Relaxed structures: KNbO3

In KNbO3, one Nb atom in 8 was replaced by Zr or Hf. All runs used one cell of 40 atoms, in which the atoms and the lattice relaxed.

KNbO3 (Fd-3m), relaxed in r2SCAN:
{"group": "Fd-3m", "origin": 2, "cell": {"a": 10.59}, "sites": [["K", "16c", 0, 0, 0], ["Nb", "16d", 0, 0, 0.5], ["O", "48f", 0.0634, 0.375, 0.875]]}

KNbO3 (Fd-3m), relaxed in PBEsol:
{"group": "Fd-3m", "origin": 2, "cell": {"a": 10.561}, "sites": [["K", "16c", 0, 0, 0], ["Nb", "16d", 0, 0, 0.5], ["O", "48f", 0.0635, 0.375, 0.875]]}

Zr substituting for Nb in KNbO3 (Fd-3m), 1 in 8, spin-polarized, relaxed in r2SCAN:
{"group": "P2/m", "cell": {"a": 7.528, "b": 7.522, "c": 10.649, "beta": 90.07}, "sites": [["K", "1b", 0, 0.5, 0], ["K", "1c", 0, 0, 0.5], ["K", "1e", 0.5, 0.5, 0], ["K", "1g", 0.5, 0, 0.5], ["K", "4o", 0.2479, 0.2505, 0.7484], ["Nb", "1a", 0, 0, 0], ["Nb", "1f", 0, 0.5, 0.5], ["Nb", "1h", 0.5, 0.5, 0.5], ["Nb", "4o", 0.252, 0.2492, 0.2493], ["O", "2m", 0.2412, 0, 0.9311], ["O", "2m", 0.2485, 0, 0.314], ["O", "2n", 0.2438, 0.5, 0.19], ["O", "2n", 0.2503, 0.5, 0.5637], ["O", "4o", 0.0614, 0.3122, 0.3762], ["O", "4o", 0.0647, 0.1886, 0.1248], ["O", "4o", 0.4365, 0.312, 0.3772], ["O", "4o", 0.4398, 0.1992, 0.1307], ["Zr", "1d", 0.5, 0, 0]]}

Zr substituting for Nb in KNbO3 (Fd-3m), 1 in 8, spin-polarized, relaxed in PBEsol:
{"group": "P2/m", "cell": {"a": 7.504, "b": 7.5, "c": 10.617, "beta": 90.04}, "sites": [["K", "1b", 0, 0.5, 0], ["K", "1c", 0, 0, 0.5], ["K", "1e", 0.5, 0.5, 0], ["K", "1g", 0.5, 0, 0.5], ["K", "4o", 0.2478, 0.2508, 0.7484], ["Nb", "1a", 0, 0, 0], ["Nb", "1f", 0, 0.5, 0.5], ["Nb", "1h", 0.5, 0.5, 0.5], ["Nb", "4o", 0.2518, 0.2492, 0.2493], ["O", "2m", 0.2415, 0, 0.9306], ["O", "2m", 0.2483, 0, 0.3142], ["O", "2n", 0.2437, 0.5, 0.1899], ["O", "2n", 0.2503, 0.5, 0.5639], ["O", "4o", 0.0615, 0.312, 0.3761], ["O", "4o", 0.0646, 0.1887, 0.1248], ["O", "4o", 0.4366, 0.3118, 0.3772], ["O", "4o", 0.4406, 0.1995, 0.1304], ["Zr", "1d", 0.5, 0, 0]]}

Hf substituting for Nb in KNbO3 (Fd-3m), 1 in 8, spin-polarized, relaxed in r2SCAN:
{"group": "P2/m", "cell": {"a": 7.52, "b": 7.517, "c": 10.639, "beta": 90.02}, "sites": [["Hf", "1d", 0.5, 0, 0], ["K", "1b", 0, 0.5, 0], ["K", "1c", 0, 0, 0.5], ["K", "1e", 0.5, 0.5, 0], ["K", "1g", 0.5, 0, 0.5], ["K", "4o", 0.2481, 0.2504, 0.7485], ["Nb", "1a", 0, 0, 0], ["Nb", "1f", 0, 0.5, 0.5], ["Nb", "1h", 0.5, 0.5, 0.5], ["Nb", "4o", 0.2526, 0.2491, 0.2492], ["O", "2m", 0.2424, 0, 0.9319], ["O", "2m", 0.2487, 0, 0.3141], ["O", "2n", 0.245, 0.5, 0.1895], ["O", "2n", 0.2503, 0.5, 0.5636], ["O", "4o", 0.0614, 0.3121, 0.3761], ["O", "4o", 0.0642, 0.1887, 0.1249], ["O", "4o", 0.437, 0.3119, 0.3769], ["O", "4o", 0.4396, 0.1975, 0.1298]]}

Hf substituting for Nb in KNbO3 (Fd-3m), 1 in 8, spin-polarized, relaxed in PBEsol:
{"group": "P2/m", "cell": {"a": 7.497, "b": 7.497, "c": 10.609, "beta": 90.01}, "sites": [["Hf", "1d", 0.5, 0, 0], ["K", "1b", 0, 0.5, 0], ["K", "1c", 0, 0, 0.5], ["K", "1e", 0.5, 0.5, 0], ["K", "1g", 0.5, 0, 0.5], ["K", "4o", 0.248, 0.2505, 0.7486], ["Nb", "1a", 0, 0, 0], ["Nb", "1f", 0, 0.5, 0.5], ["Nb", "1h", 0.5, 0.5, 0.5], ["Nb", "4o", 0.2521, 0.2492, 0.2491], ["O", "2m", 0.2425, 0, 0.9313], ["O", "2m", 0.2485, 0, 0.3143], ["O", "2n", 0.2447, 0.5, 0.1895], ["O", "2n", 0.2503, 0.5, 0.5639], ["O", "4o", 0.0616, 0.312, 0.376], ["O", "4o", 0.064, 0.1887, 0.1249], ["O", "4o", 0.437, 0.3118, 0.3769], ["O", "4o", 0.4403, 0.198, 0.1297]]}
